Crystal record: AgCuBr2 (P3m1)

The starting structure is that of CuCl (P6_3mc), with Cl replaced by Br and half of the Cu replaced by Ag in one ordered arrangement.

VASP relaxed the cell in PBE, with PBE PAW potentials (Cu, Br, Ag), a 500 eV cutoff, Gaussian smearing of 0.02 eV. That geometry also served for PBEsol (GPAW). A copy was also relaxed with the machine-learned potential PET-OMat-S.

Computing times, on virtual CPUs of a shared server
Method | k-points | One run
PBE (VASP) | 9×9×4 | not given
PBEsol (GPAW) | 9×9×4 | 63 s on 2 CPUs
PET-OMat-S | n/a | under 1 s on 1 CPU
One run is the wall time to compute the 4-atom cell from scratch, at fixed geometry with those k-points, plus any analysis of its bands, orbitals and charges, which differs between methods.

The formation energy's elemental references include the Br2 molecule.

Trigonal, P3m1 (No. 156), with a = 4.173 Å, c = 7.154 Å
Cu 1a (0, 0, 0.378)
Br 1b (1/3, 2/3, 0.482), 1a (0, 0, 0.033)
Ag 1b (1/3, 2/3, 0.857)

Cu has 4 Br at 2.46 to 2.52 Å; Ag has 4 Br at 2.68 to 2.72 Å.

At 0 K, PBE finds no imaginary vibration at the zone centre, though PET-OMat-S finds a vibration that is very soft or unstable.

Property | Method and value
Band gap (eV) | PBE gives 0.39, PBEsol gives 0.28
Formation energy (eV/atom) | PBE gives −0.358, PET-OMat-S gives −0.392
Volume per atom (Å³) | PBE gives 26.98, PET-OMat-S gives 26.76
Bulk modulus (GPa) | PBE gives 33
Harmonic-mean electron mass (m_e) | PBE gives 0.143
Harmonic-mean hole mass (m_e) | PBE gives 0.53
Shear modulus (GPa) | PBE gives 7
Debye temperature from elasticity (K) | PBE gives 130
Highest TO phonon at Γ (cm⁻¹) | PBE gives 156, PET-OMat-S gives 156

In PBE the gap is direct; the valence edge is mainly Cu d and Br p; the conduction edge is mainly Ag s and Cu s.